Monoclinic Tl2HgBr4 from first principles

The starting structure is a calculated one from the Alexandria database (agm003446367).

How was it computed?
HSE06: hybrid DFT (VASP), gave the structure
r2SCAN: meta-GGA DFT (VASP), relaxed for itself
PET-MAD-S 1.6: machine-learned potential, relaxed for itself

Computing times, on virtual CPUs of a shared Intel Xeon server
Method | k-points | One run
HSE06 (VASP) | 3×3×3 | 6.1 min on 6 CPUs
r2SCAN (VASP) | 6×6×6 | 4.4 min on 2 CPUs
SCAN (VASP) | 6×6×6 | 7.6 min on 2 CPUs
TASK (VASP) | 6×6×6 | 4.2 min on 2 CPUs
HSEsol (VASP) | 3×3×3 | 1.9 min on 16 CPUs
PET-MAD-S 1.6 | n/a | under 1 s on 1 CPU
One run is the wall time to compute the 7-atom cell from scratch, at fixed geometry with those k-points, plus any analysis of its bands, orbitals and charges, which differs between methods. Semilocal runs correct the energies, forces and stresses of HSE06 (VASP) for a coarse k-mesh, and a single run's time leaves them out.

Spin-orbit coupling is left out of the properties listed below, though the crystal holds Hg and Tl. The formation energy's elemental references include the Br2 molecule. The HSE06 k-mesh is coarse, which can put its gap about 0.1 eV off.

Where are the atoms?
The crystal is monoclinic (C2/m). Its primitive cell in JSON:
{"lattice_angstrom": [[0.0, -4.6419, 0.0], [-7.5298, 2.321, -0.0558], [-3.4452, 2.321, -7.5154]], "species": ["Br", "Br", "Br", "Br", "Hg", "Tl", "Tl"], "fractional": [[0.9746, 0.2612, 0.6881], [0.0254, 0.7388, 0.3119], [0.6685, 0.2365, 0.1004], [0.3315, 0.7635, 0.8996], [0.0, 0.0, 0.0], [0.6616, 0.601, 0.7223], [0.3384, 0.399, 0.2777]]}

What does the calculation predict?
Band gap (eV): HSE06 gives 2.91, r2SCAN gives 2.21
Formation energy (eV/atom): HSE06 gives −0.825, r2SCAN gives −0.901, PET-MAD-S 1.6 gives −0.919
Volume per atom (Å³): HSE06 gives 37.40, r2SCAN gives 34.91, PET-MAD-S 1.6 gives 34.81
Bulk modulus (GPa): PET-MAD-S 1.6 gives 11

What is known of its stability?
At 0 K, PBEsol in the program VASP finds a vibration that is very soft or unstable, though local-orbital AM05 in the program SIESTA finds no imaginary vibration at the zone centre.